Relaxed structures: FeGa3

Films of FeGa3 with (001) faces were cut to different thicknesses. Each has the bulk's composition, and bare surfaces. The in-plane lattice was held at the bulk's, and all atoms relaxed.

The (001) surface of FeGa3 (P42/mnm), 6.6 Å film, relaxed in PBE (GPAW) (doubtful):
16
Lattice="6.2812 0 0 0 6.2812 0 0 0 19.3946" pbc="T T F"
Ga 4.241 2.04 6.548
Ga 2.04 4.241 6.548
Ga 3.141 0 7.865
Ga 0 3.141 7.865
Fe 2.33 2.33 8.155
Fe 3.951 3.951 8.155
Ga 1.05 1.05 9.635
Ga 5.231 5.231 9.635
Ga 4.191 2.09 9.76
Ga 2.09 4.191 9.76
Fe 5.47 0.811 11.24
Fe 0.811 5.47 11.24
Ga 3.141 0 11.53
Ga 0 3.141 11.53
Ga 1.1 1.1 12.847
Ga 5.181 5.181 12.847

The (001) surface of FeGa3 (P42/mnm), 9.8 Å film, relaxed in PBE (GPAW) (doubtful):
24
Lattice="6.2812 0 0 0 6.2812 0 0 0 22.6775" pbc="T T F"
Ga 4.2 2.081 6.498
Ga 2.081 4.2 6.498
Ga 3.141 0 7.872
Ga 0 3.141 7.872
Fe 2.287 2.287 8.144
Fe 3.995 3.995 8.144
Ga 4.213 2.068 9.622
Ga 2.068 4.213 9.622
Ga 0.984 0.984 9.703
Ga 5.298 5.298 9.703
Ga 3.141 0 11.339
Fe 5.331 0.95 11.339
Ga 0 3.141 11.339
Fe 0.95 5.331 11.339
Ga 0.984 0.984 12.975
Ga 5.298 5.298 12.975
Ga 4.213 2.068 13.055
Ga 2.068 4.213 13.055
Fe 2.287 2.287 14.533
Fe 3.995 3.995 14.533
Ga 3.141 0 14.806
Ga 0 3.141 14.806
Ga 4.2 2.081 16.179
Ga 2.081 4.2 16.179

The (001) surface of FeGa3 (P42/mnm), 13.1 Å film, relaxed in PBE (GPAW) (doubtful):
32
Lattice="6.2812 0 0 0 6.2812 0 0 0 25.9604" pbc="T T F"
Ga 4.189 2.092 6.501
Ga 2.092 4.189 6.501
Ga 3.141 0 7.876
Ga 0 3.141 7.876
Fe 2.276 2.276 8.141
Fe 4.005 4.005 8.141
Ga 4.202 2.079 9.625
Ga 2.079 4.202 9.625
Ga 0.972 0.972 9.701
Ga 5.309 5.309 9.701
Ga 3.141 0 11.323
Fe 5.315 0.966 11.347
Ga 0 3.141 11.323
Fe 0.966 5.315 11.347
Ga 0.993 0.993 12.89
Ga 5.289 5.289 12.89
Ga 4.133 2.148 13.07
Ga 2.148 4.133 13.07
Ga 3.141 0 14.638
Fe 2.175 2.175 14.613
Ga 0 3.141 14.638
Fe 4.107 4.107 14.613
Ga 1.062 1.062 16.336
Ga 4.113 2.169 16.26
Ga 2.169 4.113 16.26
Ga 5.22 5.22 16.336
Fe 5.417 0.865 17.819
Fe 0.865 5.417 17.819
Ga 3.141 0 18.085
Ga 0 3.141 18.085
Ga 1.049 1.049 19.459
Ga 5.232 5.232 19.459

The (001) surface of FeGa3 (P42/mnm), 16.4 Å film, relaxed in PBE (GPAW) (doubtful):
40
Lattice="6.2812 0 0 0 6.2812 0 0 0 29.2434" pbc="T T F"
Ga 4.189 2.092 6.494
Ga 2.092 4.189 6.494
Ga 3.141 0 7.868
Ga 0 3.141 7.868
Fe 2.276 2.276 8.135
Fe 4.005 4.005 8.135
Ga 4.2 2.081 9.621
Ga 2.081 4.2 9.621
Ga 0.971 0.971 9.698
Ga 5.31 5.31 9.698
Ga 3.141 0 11.317
Fe 5.312 0.97 11.345
Ga 0 3.141 11.317
Fe 0.97 5.312 11.345
Ga 0.988 0.988 12.892
Ga 5.293 5.293 12.892
Ga 4.125 2.156 13.064
Ga 2.156 4.125 13.064
Ga 3.141 0 14.622
Fe 2.164 2.164 14.622
Ga 0 3.141 14.622
Fe 4.118 4.118 14.622
Ga 4.125 2.156 16.179
Ga 2.156 4.125 16.179
Ga 0.988 0.988 16.351
Ga 5.293 5.293 16.351
Ga 3.141 0 17.926
Fe 5.312 0.97 17.899
Ga 0 3.141 17.926
Fe 0.97 5.312 17.899
Ga 0.971 0.971 19.546
Ga 5.31 5.31 19.546
Ga 4.2 2.081 19.622
Ga 2.081 4.2 19.622
Fe 2.276 2.276 21.109
Fe 4.005 4.005 21.109
Ga 3.141 0 21.375
Ga 0 3.141 21.375
Ga 4.189 2.092 22.749
Ga 2.092 4.189 22.749
